Relaxed structures: AgNCO

One point defect at a time was put into AgNCO: C vacancy; C-on-N antisite; O vacancy. The perfect cell has 24 atoms. Its lattice was held, and the atoms relaxed.

AgNCO (R-3), relaxed in r2SCAN+D4 (our DFT code):
{"group": "R-3", "cell": {"a": 15.379, "c": 5.662}, "sites": [["Ag", "18f", 0.0588, 0.856, 0.0054], ["C", "18f", 0.0497, 0.2129, 0.2701], ["N", "18f", 0.0548, 0.245, 0.461], ["O", "18f", 0.0541, 0.4481, 0.3272]]}

AgNCO (R-3), relaxed in vdW-DF-cx (SIESTA):
{"group": "R-3", "cell": {"a": 15.317, "c": 5.675}, "sites": [["Ag", "18f", 0.0639, 0.8594, 0.0007], ["C", "18f", 0.0463, 0.2107, 0.2693], ["N", "18f", 0.0521, 0.2439, 0.4657], ["O", "18f", 0.0546, 0.4461, 0.3368]]}

A neutral C vacancy in AgNCO (R-3), 24-atom cell, spin-polarized, relaxed in HSE06 (our DFT code):
23
Lattice="0 0 5.765 8.0568 4.6516 1.9217 0 9.3032 -1.9217" pbc="T T T"
C 2.981 8.58 -0.545
Ag 0.713 2.786 -0.019
O 1.153 5.441 0.106
N 3.435 8.529 0.531
N 1.03 5.876 1.233
C 5.837 11.664 1.314
O 3.914 8.474 1.645
Ag 5.229 3.775 1.77
Ag 5.978 6.769 1.75
O 2.639 2.998 2.003
C 0.905 6.291 2.318
N 5.55 11.35 2.402
N 2.357 2.612 3.122
C 7.141 7.658 3.288
O 5.25 11.018 3.535
Ag 2.794 10.077 3.685
Ag 1.974 7.309 3.846
C 2.091 2.245 4.199
N 6.967 8.084 4.36
O 4.805 5.447 5.056
O 6.789 8.533 5.479
Ag 7.288 11.066 5.61
N 4.816 5.451 6.274

A neutral C vacancy in AgNCO (R-3), 24-atom cell, spin-polarized, relaxed in PBEsol (our DFT code):
23
Lattice="0 0 5.6776 7.8205 4.5151 1.8925 0 9.0303 -1.8925" pbc="T T T"
C 2.918 8.316 -0.524
Ag 0.7 2.611 -0.007
O 1.216 5.21 0.085
N 3.396 8.306 0.56
N 1.057 5.644 1.212
C 5.655 11.374 1.265
Ag 5.086 3.741 1.722
Ag 5.82 6.519 1.717
O 3.903 8.286 1.67
O 2.565 2.981 1.933
C 0.897 6.058 2.313
N 5.376 11.048 2.37
N 2.291 2.55 3.043
C 6.943 7.396 3.239
O 5.085 10.702 3.506
Ag 2.682 9.697 3.587
Ag 1.917 7.03 3.854
C 2.031 2.135 4.123
N 6.736 7.844 4.317
O 4.503 5.366 4.938
O 6.522 8.309 5.427
Ag 7.065 10.813 5.493
N 4.583 5.348 6.163

A neutral C vacancy in AgNCO (R-3), 24-atom cell, spin-polarized, relaxed in r2SCAN (our DFT code):
23
Lattice="0 0 5.684 7.7779 4.4906 1.8947 0 8.9812 -1.8947" pbc="T T T"
C 2.948 8.333 -0.446
Ag 0.619 2.636 -0.062
O 1.161 5.17 0.046
N 3.396 8.32 0.64
N 1.095 5.589 1.195
C 5.676 11.336 1.291
Ag 5.006 3.654 1.64
Ag 5.672 6.468 1.738
O 3.885 8.285 1.766
O 2.546 2.902 1.85
C 1.031 5.979 2.304
N 5.386 11.033 2.39
N 2.251 2.506 2.975
C 6.842 7.329 3.289
O 5.082 10.708 3.535
Ag 2.661 9.691 3.618
Ag 2.146 6.891 3.877
C 1.972 2.127 4.052
N 6.681 7.776 4.364
O 4.314 5.384 4.873
O 6.514 8.243 5.488
Ag 7.158 10.748 5.555
N 4.42 5.319 6.1

A neutral C vacancy in AgNCO (R-3), 24-atom cell, spin-polarized, relaxed in r2SCAN+D4 (our DFT code):
23
Lattice="0 0 5.6624 7.6893 4.4394 1.8875 0 8.8789 -1.8875" pbc="T T T"
C 2.925 8.258 -0.429
Ag 0.582 2.608 -0.067
O 1.139 5.103 0.022
N 3.369 8.252 0.658
N 1.097 5.521 1.174
C 5.633 11.221 1.302
Ag 4.941 3.593 1.617
Ag 5.569 6.376 1.741
O 2.507 2.887 1.82
O 3.857 8.218 1.786
C 1.058 5.904 2.285
N 5.341 10.911 2.397
N 2.209 2.489 2.945
C 6.734 7.228 3.298
O 5.036 10.577 3.54
Ag 2.614 9.583 3.601
Ag 2.21 6.769 3.861
C 1.927 2.106 4.019
N 6.582 7.683 4.371
O 4.238 5.316 4.813
O 6.424 8.156 5.494
Ag 7.122 10.641 5.552
N 4.343 5.246 6.04

A neutral C vacancy in AgNCO (R-3), 24-atom cell, spin-polarized, relaxed in vdW-DF-cx (SIESTA):
23
Lattice="0 0 5.6752 7.6584 4.4216 1.8917 0 8.8431 -1.8917" pbc="T T T"
C 2.917 8.242 -0.444
Ag 0.509 2.606 -0.085
O 1.124 5.083 -0.04
N 3.368 8.252 0.678
N 1.11 5.515 1.14
C 5.673 11.206 1.301
Ag 4.915 3.546 1.612
O 2.476 2.873 1.776
Ag 5.474 6.311 1.767
O 3.865 8.229 1.836
C 1.107 5.905 2.288
N 5.368 10.855 2.42
N 2.167 2.478 2.931
C 6.659 7.157 3.306
Ag 2.567 9.568 3.623
O 5.063 10.484 3.583
Ag 2.311 6.726 3.841
C 1.868 2.096 4.041
N 6.528 7.644 4.408
O 4.238 5.264 4.804
O 6.39 8.134 5.558
Ag 7.167 10.653 5.569
N 4.24 5.195 6.066

A neutral C-on-N antisite in AgNCO (R-3), 24-atom cell, spin-polarized, relaxed in HSE06 (our DFT code):
24
Lattice="0 0 5.765 8.0568 4.6516 1.9217 0 9.3032 -1.9217" pbc="T T T"
C 2.955 8.627 -0.44
Ag 0.742 2.873 0.035
O 1.222 5.472 0.162
N 3.4 8.535 0.638
N 1.06 5.934 1.277
C 5.894 11.594 1.45
O 3.863 8.439 1.755
Ag 5.338 3.752 1.928
Ag 6.054 6.697 1.858
O 2.725 2.981 2.078
C 0.904 6.377 2.346
N 5.618 11.21 2.518
N 2.433 2.634 3.207
C 7.167 7.691 3.365
O 5.327 10.81 3.631
Ag 2.82 10.171 3.832
Ag 1.967 7.433 3.857
O 4.04 5.445 4.133
C 2.16 2.305 4.294
N 7.05 8.121 4.444
C 4.552 5.389 5.189
O 6.927 8.574 5.568
Ag 7.344 11.06 5.705
C 5.121 5.331 6.347

A neutral C-on-N antisite in AgNCO (R-3), 24-atom cell, spin-polarized, relaxed in PBEsol (our DFT code):
24
Lattice="0 0 5.6776 7.8205 4.5151 1.8925 0 9.0303 -1.8925" pbc="T T T"
C 2.893 8.335 -0.423
Ag 0.749 2.716 0.074
O 1.244 5.245 0.14
N 3.365 8.289 0.664
N 1.05 5.703 1.258
C 5.688 11.317 1.425
Ag 5.915 6.477 1.813
O 3.857 8.237 1.778
Ag 5.134 3.733 1.912
O 2.648 2.961 2.018
C 0.86 6.142 2.342
N 5.428 10.917 2.51
N 2.363 2.567 3.14
C 6.97 7.451 3.321
O 5.152 10.501 3.625
Ag 2.69 9.759 3.724
O 3.91 5.345 3.943
Ag 1.921 7.096 3.871
C 2.098 2.192 4.233
N 6.814 7.892 4.41
C 4.409 5.281 5.031
O 6.647 8.349 5.53
Ag 7.084 10.826 5.597
C 4.958 5.215 6.196

A neutral C-on-N antisite in AgNCO (R-3), 24-atom cell, spin-polarized, relaxed in r2SCAN (our DFT code):
24
Lattice="0 0 5.684 7.7779 4.4906 1.8947 0 8.9812 -1.8947" pbc="T T T"
C 2.888 8.349 -0.347
Ag 0.649 2.762 0.01
O 1.244 5.247 0.061
N 3.331 8.263 0.739
N 1.077 5.708 1.189
C 5.7 11.208 1.484
Ag 5.763 6.432 1.844
Ag 5.115 3.614 1.878
O 3.801 8.166 1.867
O 2.625 2.929 1.953
C 0.917 6.146 2.267
N 5.446 10.815 2.562
N 2.332 2.568 3.091
C 6.866 7.397 3.377
O 5.172 10.404 3.687
Ag 1.982 7.157 3.81
Ag 2.713 9.85 3.816
O 3.869 5.279 3.9
C 2.066 2.229 4.184
N 6.756 7.824 4.466
C 4.359 5.201 4.979
O 6.634 8.279 5.601
Ag 7.135 10.709 5.64
C 4.894 5.125 6.15

A neutral C-on-N antisite in AgNCO (R-3), 24-atom cell, spin-polarized, relaxed in r2SCAN+D4 (our DFT code):
24
Lattice="0 0 5.6624 7.6893 4.4394 1.8875 0 8.8789 -1.8875" pbc="T T T"
C 2.865 8.273 -0.326
Ag 0.615 2.738 0.007
O 1.254 5.185 0.033
N 3.308 8.191 0.759
N 1.088 5.645 1.163
C 5.652 11.076 1.498
Ag 5.665 6.341 1.843
O 2.577 2.925 1.923
Ag 5.051 3.552 1.863
O 3.778 8.096 1.889
C 0.927 6.079 2.241
N 5.404 10.682 2.576
N 2.288 2.558 3.061
C 6.763 7.295 3.386
O 5.132 10.27 3.702
O 3.817 5.202 3.841
Ag 1.992 7.085 3.789
Ag 2.687 9.766 3.811
C 2.027 2.215 4.153
N 6.649 7.72 4.475
C 4.301 5.121 4.925
O 6.522 8.177 5.61
Ag 7.081 10.579 5.629
C 4.828 5.046 6.097

A neutral C-on-N antisite in AgNCO (R-3), 24-atom cell, spin-polarized, relaxed in vdW-DF-cx (SIESTA):
24
Lattice="0 0 5.6752 7.6584 4.4216 1.8917 0 8.8431 -1.8917" pbc="T T T"
C 2.858 8.266 -0.342
Ag 0.565 2.744 0
O 1.249 5.166 -0.019
N 3.317 8.184 0.775
N 1.093 5.628 1.144
C 5.656 11.03 1.503
O 2.545 2.949 1.883
Ag 5.029 3.501 1.857
Ag 5.609 6.26 1.86
O 3.801 8.09 1.933
C 0.941 6.065 2.261
N 5.399 10.645 2.621
N 2.245 2.566 3.046
C 6.697 7.244 3.389
O 3.838 5.196 3.767
Ag 2.062 7.045 3.777
Ag 2.653 9.757 3.826
O 5.12 10.24 3.781
C 1.971 2.207 4.169
N 6.574 7.671 4.514
C 4.302 5.09 4.901
O 6.429 8.124 5.68
Ag 7.108 10.53 5.682
C 4.839 4.978 6.095

A neutral O vacancy in AgNCO (R-3), 24-atom cell, relaxed in HSE06 (our DFT code):
23
Lattice="0 0 5.765 8.0568 4.6516 1.9217 0 9.3032 -1.9217" pbc="T T T"
C 2.81 8.546 -0.533
Ag 0.84 3.374 0.234
N 3.211 8.396 0.556
N 1.046 5.424 1.292
C 6.067 11.725 1.421
O 3.63 8.245 1.683
Ag 6.118 6.672 1.797
Ag 5.361 3.893 1.938
O 2.873 2.88 2.252
C 0.951 6.048 2.266
N 5.786 11.401 2.509
N 2.5 2.679 3.391
C 7.042 7.642 3.415
O 5.495 11.066 3.639
Ag 2.067 7.268 3.65
O 4.055 5.514 4.045
Ag 2.548 10.229 3.958
C 2.137 2.492 4.488
N 6.918 8.081 4.49
N 4.594 5.457 5.133
O 6.819 8.573 5.604
Ag 7.415 11.077 5.626
C 5.118 5.394 6.177

A neutral O vacancy in AgNCO (R-3), 24-atom cell, relaxed in PBEsol (our DFT code):
23
Lattice="0 0 5.6776 7.8205 4.5151 1.8925 0 9.0303 -1.8925" pbc="T T T"
C 2.723 8.315 -0.526
Ag 0.777 3.282 0.212
N 3.141 8.136 0.571
N 1.035 5.233 1.257
C 5.891 11.375 1.422
Ag 6.019 6.445 1.746
O 3.574 7.959 1.695
Ag 5.279 3.773 1.9
O 2.836 2.82 2.166
C 0.917 5.858 2.247
N 5.592 11.032 2.519
N 2.445 2.626 3.305
C 6.842 7.439 3.353
Ag 2.006 7.102 3.57
O 5.295 10.681 3.646
O 3.92 5.36 3.927
Ag 2.382 9.945 3.906
C 2.056 2.45 4.413
N 6.645 7.868 4.439
N 4.472 5.292 5.013
O 6.498 8.365 5.551
Ag 7.238 10.755 5.589
C 5.021 5.21 6.062

A neutral O vacancy in AgNCO (R-3), 24-atom cell, relaxed in r2SCAN (our DFT code):
23
Lattice="0 0 5.684 7.7779 4.4906 1.8947 0 8.9812 -1.8947" pbc="T T T"
C 2.809 8.272 -0.471
Ag 0.76 3.27 0.168
N 3.224 8.123 0.62
N 0.995 5.313 1.193
C 5.812 11.28 1.497
Ag 5.901 6.426 1.766
O 3.66 7.972 1.756
Ag 5.174 3.722 1.911
O 2.78 2.808 2.07
C 0.906 5.882 2.209
N 5.493 10.948 2.579
N 2.405 2.604 3.221
C 6.795 7.369 3.416
Ag 2.046 7.059 3.599
O 5.171 10.604 3.712
O 3.896 5.299 3.861
Ag 2.522 9.915 3.892
C 2.046 2.426 4.327
N 6.63 7.797 4.497
N 4.43 5.234 4.965
O 6.5 8.29 5.62
Ag 7.198 10.69 5.638
C 4.948 5.164 6.018

A neutral O vacancy in AgNCO (R-3), 24-atom cell, relaxed in r2SCAN+D4 (our DFT code):
23
Lattice="0 0 5.6624 7.6893 4.4394 1.8875 0 8.8789 -1.8875" pbc="T T T"
C 2.793 8.19 -0.446
Ag 0.741 3.272 0.144
N 3.216 8.055 0.643
N 0.987 5.292 1.158
C 5.743 11.131 1.517
Ag 5.835 6.345 1.754
O 3.66 7.917 1.778
Ag 5.113 3.661 1.908
O 2.737 2.784 2.023
C 0.905 5.838 2.188
N 5.421 10.797 2.597
N 2.358 2.576 3.174
C 6.717 7.276 3.413
Ag 2.049 6.989 3.591
O 5.097 10.451 3.729
O 3.839 5.215 3.823
Ag 2.49 9.815 3.874
C 2 2.398 4.279
N 6.543 7.7 4.493
N 4.374 5.152 4.928
O 6.405 8.19 5.618
Ag 7.133 10.556 5.637
C 4.892 5.084 5.98

A neutral O vacancy in AgNCO (R-3), 24-atom cell, relaxed in vdW-DF-cx (SIESTA):
23
Lattice="0 0 5.6752 7.6584 4.4216 1.8917 0 8.8431 -1.8917" pbc="T T T"
C 2.754 8.186 -0.449
Ag 0.707 3.317 0.119
N 3.217 8.065 0.665
N 0.997 5.307 1.123
C 5.749 11.065 1.524
Ag 5.84 6.286 1.757
O 3.693 7.947 1.822
Ag 5.112 3.601 1.912
O 2.713 2.797 1.975
C 0.919 5.832 2.205
N 5.395 10.722 2.632
N 2.315 2.577 3.147
C 6.716 7.23 3.407
Ag 2.071 6.972 3.599
O 3.842 5.174 3.784
O 5.055 10.371 3.789
Ag 2.409 9.792 3.882
C 1.929 2.393 4.282
N 6.495 7.658 4.516
N 4.378 5.105 4.921
O 6.325 8.158 5.665
Ag 7.14 10.488 5.673
C 4.912 5.02 6.005
